Relaxed structures: Zn2SeTe

Films of Zn2SeTe with (010) faces were cut to different thicknesses. Each has the bulk's composition, and bare surfaces. Indices refer to the conventional cell of the ordered crystal (Cm). On the cubic axes of the simpler crystal in which Se and Te aren't told apart, (010) is of the type {110}. The in-plane lattice was held at the bulk's, and all atoms relaxed.

Zn2SeTe (Cm), relaxed in HSE06:
{"group": "Cm", "cell": {"a": 13.881, "b": 4.196, "c": 7.251, "beta": 100.17}, "sites": [["Se", "2a", 0.1825, 0, 0.0545], ["Se", "2a", 0.4283, 0.5, 0.2915], ["Te", "2a", 0.1771, 0.5, 0.5409], ["Te", "2a", 0.4308, 0, 0.8014], ["Zn", "2a", 0.0003, 0, 0.0004], ["Zn", "2a", 0.2371, 0, 0.7488], ["Zn", "2a", 0.247, 0.5, 0.2222], ["Zn", "2a", 0.4839, 0, 0.4679]]}

The (010) surface of Zn2SeTe (Cm), 4.1 Å film, relaxed in HSE06:
16
Lattice="7.2529 0.0001 0 -2.4567 13.661 0 0 0 15.072" pbc="T T F"
Te 3.328 2.39 6.105
Te 3.341 12.496 6.084
Se 0.897 5.806 6.515
Se -1.486 9.106 6.493
Zn 1.205 13.638 7.036
Zn 1.229 3.506 7.178
Zn 3.744 10.193 7.242
Zn -1.09 6.891 7.379
Zn 0.138 0.061 7.693
Zn 4.972 3.363 7.83
Zn 0.001 10.336 7.894
Zn 2.434 6.807 8.036
Se -0.258 2.275 8.579
Se -0.332 12.636 8.557
Te 4.569 5.665 8.988
Te 2.1 9.22 8.967

The (010) surface of Zn2SeTe (Cm), 4.1 Å film, relaxed in PBEsol:
16
Lattice="7.1581 -0.001 0 -2.4266 13.4917 0 0 0 15.072" pbc="T T F"
Te 3.28 2.352 6.118
Te 3.296 12.347 6.1
Se 0.881 5.728 6.483
Se -1.466 8.996 6.466
Zn 1.185 13.465 7.071
Zn 1.209 3.463 7.194
Zn 3.699 10.067 7.251
Zn -1.071 6.811 7.371
Zn 0.142 0.065 7.701
Zn 4.913 3.321 7.821
Zn -0.004 10.209 7.877
Zn 2.398 6.72 8
Se -0.253 2.251 8.606
Se -0.332 12.473 8.589
Te 4.509 5.601 8.971
Te 2.066 9.098 8.954

The (010) surface of Zn2SeTe (Cm), 4.1 Å film, relaxed in r2SCAN:
16
Lattice="7.2076 0.0004 0 -2.4408 13.5855 0 0 0 15.072" pbc="T T F"
Te 3.305 2.375 6.108
Te 3.319 12.426 6.089
Se 0.889 5.772 6.514
Se -1.477 9.054 6.494
Zn 1.199 13.564 7.047
Zn 1.222 3.488 7.184
Zn 3.724 10.139 7.25
Zn -1.081 6.855 7.383
Zn 0.14 0.062 7.689
Zn 4.945 3.347 7.822
Zn 0.002 10.28 7.888
Zn 2.419 6.771 8.025
Se -0.257 2.261 8.577
Se -0.331 12.565 8.558
Te 4.539 5.633 8.983
Te 2.085 9.168 8.964

The (010) surface of Zn2SeTe (Cm), 6.2 Å film, relaxed in HSE06:
24
Lattice="7.2529 0.0001 0 -2.4567 13.661 0 0 0 17.1434" pbc="T T F"
Te 3.548 12.72 6.244
Te 3.409 2.427 6.25
Se 1.004 5.828 6.416
Se -1.246 9.282 6.411
Zn 1.146 3.486 6.949
Zn -1.068 6.938 6.906
Zn 3.855 10.231 6.867
Zn 1.205 13.602 6.922
Se -0.284 2.358 8.572
Zn 4.557 3.092 8.572
Te 4.563 5.759 8.572
Zn 2.004 6.511 8.572
Te 2.191 9.171 8.572
Zn -0.319 10.07 8.572
Se -0.276 12.59 8.572
Zn 4.613 13.494 8.572
Zn 1.146 3.486 10.195
Zn -1.068 6.938 10.237
Zn 1.205 13.602 10.222
Zn 3.855 10.231 10.276
Se 1.004 5.828 10.727
Se -1.246 9.282 10.732
Te 3.409 2.427 10.893
Te 3.548 12.72 10.899

The (010) surface of Zn2SeTe (Cm), 6.2 Å film, relaxed in PBEsol:
24
Lattice="7.1581 -0.001 0 -2.4266 13.4917 0 0 0 17.1434" pbc="T T F"
Te 3.367 2.401 6.264
Te 3.509 12.568 6.26
Se 0.995 5.759 6.42
Se -1.218 9.173 6.417
Zn 3.817 10.111 6.921
Zn 1.136 3.45 6.998
Zn -1.049 6.859 6.96
Zn 1.199 13.441 6.971
Se -0.297 2.315 8.572
Zn 4.48 3.033 8.572
Te 4.483 5.671 8.572
Zn 1.953 6.415 8.572
Te 2.147 9.046 8.572
Zn -0.333 9.938 8.572
Se -0.289 12.426 8.572
Zn 4.537 13.314 8.572
Zn 1.136 3.45 10.145
Zn -1.049 6.859 10.183
Zn 3.817 10.111 10.222
Zn 1.199 13.441 10.172
Se 0.995 5.759 10.723
Se -1.218 9.173 10.726
Te 3.367 2.401 10.88
Te 3.509 12.568 10.884

The (010) surface of Zn2SeTe (Cm), 6.2 Å film, relaxed in r2SCAN:
24
Lattice="7.2076 0.0004 0 -2.4408 13.5855 0 0 0 17.1434" pbc="T T F"
Te 3.382 2.411 6.255
Te 3.532 12.651 6.25
Se 0.993 5.794 6.424
Se -1.233 9.231 6.419
Zn -1.057 6.905 6.937
Zn 3.844 10.181 6.897
Zn 1.208 13.531 6.948
Zn 1.14 3.471 6.976
Se -0.291 2.339 8.572
Zn 4.517 3.065 8.572
Te 4.526 5.72 8.572
Zn 1.981 6.47 8.572
Te 2.176 9.118 8.572
Zn -0.319 10.014 8.572
Se -0.276 12.519 8.572
Zn 4.581 13.415 8.572
Zn 1.14 3.471 10.167
Zn -1.057 6.905 10.207
Zn 3.844 10.181 10.247
Zn 1.208 13.531 10.196
Se 0.993 5.794 10.72
Se -1.233 9.231 10.724
Te 3.382 2.411 10.888
Te 3.532 12.651 10.893

The (010) surface of Zn2SeTe (Cm), 8.3 Å film, relaxed in HSE06:
32
Lattice="7.2529 0.0001 0 -2.4567 13.661 0 0 0 19.2148" pbc="T T F"
Te 3.434 2.415 6.174
Te 3.517 12.706 6.162
Se 1.03 5.837 6.399
Se -1.277 9.296 6.385
Zn 3.847 10.256 6.94
Zn 1.247 3.523 7.035
Zn -1.007 6.982 6.981
Zn 1.241 13.63 7.009
Zn 4.712 3.158 8.353
Zn 4.675 13.548 8.375
Zn 2.098 6.563 8.464
Zn -0.312 10.119 8.473
Se -0.184 2.39 8.624
Te 4.643 5.801 8.629
Te 2.186 9.204 8.632
Se -0.262 12.618 8.621
Te 3.415 2.373 10.583
Se 0.966 5.788 10.594
Se -1.412 9.221 10.59
Te 3.415 12.631 10.586
Zn 0.916 3.288 10.742
Zn 5.904 6.717 10.839
Zn 0.869 13.393 10.751
Zn 3.483 9.989 10.861
Zn 0.221 0.151 12.234
Zn 2.469 6.799 12.206
Zn 0.019 10.353 12.179
Zn 5.075 3.426 12.274
Se -0.048 2.465 12.83
Se -0.198 12.667 12.816
Te 2.206 9.246 13.041
Te 4.745 5.875 13.053

The (010) surface of Zn2SeTe (Cm), 8.3 Å film, relaxed in PBEsol:
32
Lattice="7.1581 -0.001 0 -2.4266 13.4917 0 0 0 19.2148" pbc="T T F"
Te 3.391 2.386 6.203
Te 3.477 12.557 6.195
Se 1.022 5.766 6.406
Se -1.248 9.189 6.397
Zn -0.983 6.905 7.032
Zn 3.811 10.139 6.998
Zn 1.239 3.488 7.092
Zn 1.234 13.469 7.073
Zn 4.64 3.106 8.373
Zn 4.601 13.373 8.402
Zn 2.057 6.471 8.47
Zn -0.322 9.988 8.487
Se -0.189 2.354 8.647
Te 4.573 5.72 8.638
Te 2.149 9.083 8.644
Se -0.27 12.457 8.646
Te 3.362 2.337 10.571
Se 0.943 5.711 10.568
Se -1.402 9.1 10.568
Te 3.36 12.466 10.577
Zn 0.891 3.242 10.728
Zn 0.844 13.216 10.745
Zn 5.814 6.627 10.813
Zn 3.427 9.852 10.842
Zn 2.447 6.724 12.142
Zn 0.026 10.234 12.123
Zn 0.23 0.159 12.183
Zn 5.025 3.393 12.217
Se -0.035 2.443 12.817
Se -0.191 12.512 12.809
Te 4.69 5.811 13.019
Te 2.178 9.132 13.012

The (010) surface of Zn2SeTe (Cm), 8.3 Å film, relaxed in r2SCAN:
32
Lattice="7.2076 0.0004 0 -2.4408 13.5855 0 0 0 19.2148" pbc="T T F"
Te 3.41 2.401 6.188
Te 3.5 12.639 6.178
Se 1.023 5.802 6.409
Se -1.262 9.247 6.396
Zn -0.992 6.952 7.007
Zn 3.836 10.208 6.968
Zn 1.24 13.559 7.037
Zn 1.242 3.508 7.064
Zn 4.675 3.134 8.365
Zn 4.64 13.47 8.391
Zn 2.079 6.521 8.47
Zn -0.315 10.062 8.482
Se -0.186 2.374 8.632
Te 4.611 5.765 8.626
Te 2.171 9.15 8.63
Se -0.263 12.547 8.628
Te 3.391 2.357 10.585
Se 0.957 5.754 10.587
Se -1.407 9.167 10.583
Te 3.391 12.558 10.588
Zn 0.906 3.269 10.732
Zn 0.858 13.314 10.745
Zn 5.861 6.677 10.824
Zn 3.455 9.927 10.849
Zn 0.229 0.159 12.208
Zn 5.056 3.416 12.247
Zn 2.461 6.766 12.178
Zn 0.022 10.301 12.151
Se -0.042 2.455 12.818
Se -0.198 12.595 12.805
Te 4.721 5.847 13.037
Te 2.189 9.194 13.026

The (010) surface of Zn2SeTe (Cm), 10.4 Å film, relaxed in HSE06:
40
Lattice="7.2529 0.0001 0 -2.4567 13.661 0 0 0 21.2863" pbc="T T F"
Te 3.439 2.426 6.191
Te 3.558 12.745 6.177
Se 1.063 5.853 6.417
Se -1.211 9.332 6.398
Zn -0.983 7.003 6.924
Zn 3.897 10.28 6.877
Zn 1.241 3.533 7.016
Zn 1.261 13.637 6.988
Zn 4.68 3.157 8.406
Zn 4.69 13.563 8.423
Te 4.639 5.805 8.528
Zn 2.097 6.561 8.522
Te 2.223 9.206 8.534
Zn -0.269 10.128 8.525
Se -0.206 2.4 8.59
Se -0.245 12.623 8.594
Te 3.404 2.398 10.643
Zn 0.883 3.296 10.643
Se 0.98 5.796 10.643
Zn 5.927 6.742 10.643
Se -1.32 9.251 10.643
Zn 3.582 10.029 10.643
Te 3.477 12.681 10.643
Zn 0.909 13.414 10.643
Se -0.206 2.4 12.696
Se -0.245 12.623 12.693
Te 4.639 5.805 12.758
Zn 2.097 6.561 12.765
Te 2.223 9.206 12.752
Zn -0.269 10.128 12.762
Zn 4.68 3.157 12.88
Zn 4.69 13.563 12.863
Zn 1.241 3.533 14.27
Zn 1.261 13.637 14.298
Zn -0.983 7.003 14.362
Zn 3.897 10.28 14.409
Se 1.063 5.853 14.869
Se -1.211 9.332 14.888
Te 3.439 2.426 15.095
Te 3.558 12.745 15.109

The (010) surface of Zn2SeTe (Cm), 10.4 Å film, relaxed in PBEsol:
40
Lattice="7.1581 -0.001 0 -2.4266 13.4917 0 0 0 21.2863" pbc="T T F"
Te 3.398 2.4 6.231
Te 3.517 12.594 6.219
Se 1.057 5.786 6.445
Se -1.181 9.225 6.429
Zn -0.96 6.926 6.995
Zn 3.861 10.161 6.95
Zn 1.234 3.499 7.085
Zn 1.255 13.477 7.059
Zn 4.61 3.107 8.435
Zn 2.057 6.47 8.548
Zn 4.618 13.389 8.452
Se -0.211 2.364 8.619
Te 4.57 5.725 8.554
Te 2.186 9.084 8.562
Zn -0.275 9.998 8.551
Se -0.253 12.462 8.623
Te 3.353 2.366 10.643
Zn 0.866 3.254 10.643
Se 0.96 5.721 10.643
Zn 5.84 6.655 10.643
Se -1.304 9.132 10.643
Zn 3.531 9.899 10.643
Te 3.426 12.519 10.643
Zn 0.892 13.243 10.643
Se -0.211 2.364 12.667
Te 4.57 5.725 12.732
Zn 2.057 6.469 12.738
Te 2.187 9.084 12.725
Zn -0.275 9.998 12.735
Se -0.253 12.462 12.663
Zn 4.618 13.389 12.834
Zn 4.61 3.107 12.851
Zn 1.234 3.499 14.201
Zn 1.255 13.477 14.227
Zn -0.959 6.926 14.291
Zn 3.861 10.161 14.336
Se 1.057 5.786 14.841
Se -1.181 9.225 14.858
Te 3.398 2.4 15.055
Te 3.517 12.593 15.067

The (010) surface of Zn2SeTe (Cm), 10.4 Å film, relaxed in r2SCAN:
40
Lattice="7.2076 0.0004 0 -2.4408 13.5855 0 0 0 21.2863" pbc="T T F"
Te 3.412 2.412 6.208
Te 3.542 12.677 6.195
Se 1.054 5.82 6.436
Se -1.197 9.283 6.418
Zn 3.886 10.232 6.915
Zn -0.969 6.973 6.962
Zn 1.263 13.567 7.021
Zn 1.237 3.518 7.051
Zn 4.644 3.135 8.418
Zn 4.66 13.487 8.436
Te 4.607 5.77 8.537
Zn 2.078 6.521 8.535
Te 2.21 9.153 8.544
Zn -0.268 10.072 8.539
Se -0.209 2.385 8.602
Se -0.243 12.552 8.606
Te 3.377 2.383 10.643
Zn 0.872 3.277 10.643
Se 0.969 5.762 10.643
Zn 5.884 6.703 10.643
Se -1.31 9.198 10.643
Zn 3.559 9.97 10.643
Te 3.457 12.608 10.643
Zn 0.904 13.337 10.643
Se -0.209 2.385 12.684
Te 4.607 5.77 12.749
Te 2.21 9.153 12.743
Zn -0.268 10.072 12.747
Se -0.243 12.552 12.681
Zn 2.078 6.521 12.752
Zn 4.644 3.135 12.869
Zn 4.66 13.487 12.85
Zn 1.237 3.518 14.235
Zn -0.969 6.973 14.324
Zn 1.263 13.567 14.265
Zn 3.886 10.232 14.371
Se 1.054 5.82 14.85
Se -1.197 9.283 14.868
Te 3.412 2.412 15.078
Te 3.542 12.677 15.092
